Computed properties of CoCr2TiSe6 (R3)

This crystal was derived from MnCr2TiSe6 (R3) by replacing Mn by Co. Under r2SCAN, the cell relaxed in another spin state than its last run found. The relaxed state has a net moment of 5.0 μB per cell, against 3.0, and lies 0.006 eV per cell higher. The last r2SCAN run on this cell left a force of 0.60 eV/Å and a stress of 2.5 GPa, so it isn't at rest in the electronic state that this run found. That state may be a false one, with values that are far off.

Structure relaxed by r2SCAN in the program VASP. Also run on that structure: the hybrid HSE06 (VASP). Relaxed separately: PBEsol (VASP).

Computing times, on virtual CPUs of a shared Intel Xeon server
Method | k-points | One run
r2SCAN (VASP) | 6×6×6 | not given
r2SCAN (GPAW) | 6×6×6 | 10 min on 8 CPUs
PBEsol (VASP) | 6×6×6 | not given
MS0 (VASP) | 6×6×6 | not given
HSE06 (VASP) | 4×4×4 | not given
PBEsol+DMFT (w2dynamics) | 8×8×8 | not given
One run is the wall time to compute the 10-atom cell from scratch, at fixed geometry with those k-points, plus any analysis of its bands, orbitals and charges, which differs between methods. DMFT's k-points and times are for primitive cells, which can have fewer atoms, and one run covers its bands and all the iterations of its loop.

The density of states is a broadened average over interpolated bands, and can be 20% or more from the value at the Fermi level itself. Bulk CoCr2TiSe6 was computed with one antiparallel order, which can lower its symmetry. At its relaxed geometry under PBEsol, the parallel order ends within 15 meV per magnetic atom, so the true order is left open. A review of the runs doubts the band gap and spin moment per atom from HSE06 (VASP), as the run may have ended in a false, metastable or unconverged electronic or spin state.

The crystal is trigonal (R3). Its primitive cell in fractional coordinates:
a, b, c = 6.756, 6.756, 6.756 Å; α, β, γ = 55.4°, 55.4°, 55.4°
Ti 0.4954 0.4954 0.4954
Cr 0.8132 0.8132 0.8132
Cr 0.3147 0.3147 0.3147
Co 0.9988 0.9988 0.9988
Se 0.6018 0.9061 0.2219
Se 0.9061 0.2219 0.6018
Se 0.2219 0.6018 0.9061
Se 0.394 0.0891 0.7336
Se 0.0891 0.7336 0.394
Se 0.7336 0.394 0.0891

Property | r2SCAN | HSE06 | PBEsol
Band gap (eV) | 0.21 | 0.00 | 0.00
Formation energy (eV/atom) | −0.776 | n/a | −0.577
Spin moment per atom (μB) | 0.30 | 0.50 | 0.50
Volume per atom (Å³) | 19.48 | n/a | 18.13
Density of states at E_F (states/eV per atom) | n/a | n/a | 0.54

The r2SCAN gap is so narrow that the bands may be crossed or inverted. MS0 in the program VASP disagrees on the density of states at E_F, giving 0.26 states/eV per atom. Dynamical mean-field theory (PBEsol+DMFT in w2dynamics; U = 7.3 eV and J = 0.88 eV on Co d; U = 4.5 eV and J = 0.7 eV on Cr d; U = 3.7 eV and J = 0.57 eV on Ti d; a static U of 3 eV on Se p) describes the paramagnet at 600 K. Such results depend on U and J, and some true Mott insulators stay metals. The paramagnet is a bad metal, in which d electrons of Cr scatter too strongly to form quasiparticles, so it has no mass enhancement. It has unscreened d moments of up to 3.2 μB.

At 0 K, the machine-learned potential PET-OMat-S finds no imaginary vibration in a supercell of 80 atoms.